Relaxed structures: NbWIr2

In NbWIr2, every Ir atom was replaced by Pd, Pt or Au. Each began in the structure of NbWIr2, and the atoms and the lattice relaxed within its symmetry.

NbWIr2 (Pmmm), relaxed in AM05 (VASP):
{"group": "Pmmm", "cell": {"a": 2.782, "b": 3.88, "c": 5.574}, "sites": [["Ir", "2t", 0.5, 0.5, 0.2556], ["Nb", "1a", 0, 0, 0], ["W", "1c", 0, 0, 0.5]]}

NbWIr2 (Pmmm), relaxed in OFR2 (VASP):
{"group": "Pmmm", "cell": {"a": 2.793, "b": 3.891, "c": 5.594}, "sites": [["Ir", "2t", 0.5, 0.5, 0.2558], ["Nb", "1a", 0, 0, 0], ["W", "1c", 0, 0, 0.5]]}

NbWPd2 (Pmmm), relaxed in PBEsol (our DFT code):
{"group": "Pmmm", "cell": {"a": 2.738, "b": 4.061, "c": 5.498}, "sites": [["Nb", "1a", 0, 0, 0], ["Pd", "2t", 0.5, 0.5, 0.2545], ["W", "1c", 0, 0, 0.5]]}

NbWPd2 (Pmmm), relaxed in AM05 (VASP):
{"group": "Pmmm", "cell": {"a": 2.733, "b": 4.055, "c": 5.488}, "sites": [["Nb", "1a", 0, 0, 0], ["Pd", "2t", 0.5, 0.5, 0.2544], ["W", "1c", 0, 0, 0.5]]}

NbWPd2 (Pmmm), relaxed in OFR2 (VASP):
{"group": "Pmmm", "cell": {"a": 2.74, "b": 4.073, "c": 5.501}, "sites": [["Nb", "1a", 0, 0, 0], ["Pd", "2t", 0.5, 0.5, 0.2545], ["W", "1c", 0, 0, 0.5]]}

NbWPt2 (Pmmm), relaxed in PBEsol (our DFT code):
{"group": "Pmmm", "cell": {"a": 2.747, "b": 4.09, "c": 5.5}, "sites": [["Nb", "1a", 0, 0, 0], ["Pt", "2t", 0.5, 0.5, 0.254], ["W", "1c", 0, 0, 0.5]]}

NbWPt2 (Pmmm), relaxed in AM05 (VASP):
{"group": "Pmmm", "cell": {"a": 2.741, "b": 4.08, "c": 5.488}, "sites": [["Nb", "1a", 0, 0, 0], ["Pt", "2t", 0.5, 0.5, 0.2539], ["W", "1c", 0, 0, 0.5]]}

NbWPt2 (Pmmm), relaxed in OFR2 (VASP):
{"group": "Pmmm", "cell": {"a": 2.751, "b": 4.097, "c": 5.508}, "sites": [["Nb", "1a", 0, 0, 0], ["Pt", "2t", 0.5, 0.5, 0.254], ["W", "1c", 0, 0, 0.5]]}

NbWAu2 (Pmmm), relaxed in PBEsol (our DFT code):
{"group": "Pmmm", "cell": {"a": 2.77, "b": 4.279, "c": 5.546}, "sites": [["Au", "2t", 0.5, 0.5, 0.2535], ["Nb", "1a", 0, 0, 0], ["W", "1c", 0, 0, 0.5]]}

NbWAu2 (Pmmm), relaxed in AM05 (VASP):
{"group": "Pmmm", "cell": {"a": 2.764, "b": 4.267, "c": 5.536}, "sites": [["Au", "2t", 0.5, 0.5, 0.2535], ["Nb", "1a", 0, 0, 0], ["W", "1c", 0, 0, 0.5]]}

NbWAu2 (Pmmm), relaxed in OFR2 (VASP):
{"group": "Pmmm", "cell": {"a": 2.771, "b": 4.291, "c": 5.553}, "sites": [["Au", "2t", 0.5, 0.5, 0.2535], ["Nb", "1a", 0, 0, 0], ["W", "1c", 0, 0, 0.5]]}

NbWAu2 (Pmmm), held on the lattice of NbWIr2, relaxed in r2SCAN (our DFT code):
{"group": "Pmmm", "cell": {"a": 2.802, "b": 3.901, "c": 5.614}, "sites": [["Au", "2t", 0.5, 0.5, 0.2556], ["Nb", "1a", 0, 0, 0], ["W", "1c", 0, 0, 0.5]]}

NbWAu2 (Pmmm), held on the lattice of NbWIr2, relaxed in PBEsol (our DFT code):
{"group": "Pmmm", "cell": {"a": 2.787, "b": 3.887, "c": 5.584}, "sites": [["Au", "2t", 0.5, 0.5, 0.255], ["Nb", "1a", 0, 0, 0], ["W", "1c", 0, 0, 0.5]]}

NbWAu2 (Pmmm), held on the lattice of NbWIr2, relaxed in AM05 (VASP):
{"group": "Pmmm", "cell": {"a": 2.782, "b": 3.88, "c": 5.574}, "sites": [["Au", "2t", 0.5, 0.5, 0.2548], ["Nb", "1a", 0, 0, 0], ["W", "1c", 0, 0, 0.5]]}

NbWAu2 (Pmmm), held on the lattice of NbWIr2, relaxed in OFR2 (VASP):
{"group": "Pmmm", "cell": {"a": 2.793, "b": 3.891, "c": 5.594}, "sites": [["Au", "2t", 0.5, 0.5, 0.2549], ["Nb", "1a", 0, 0, 0], ["W", "1c", 0, 0, 0.5]]}
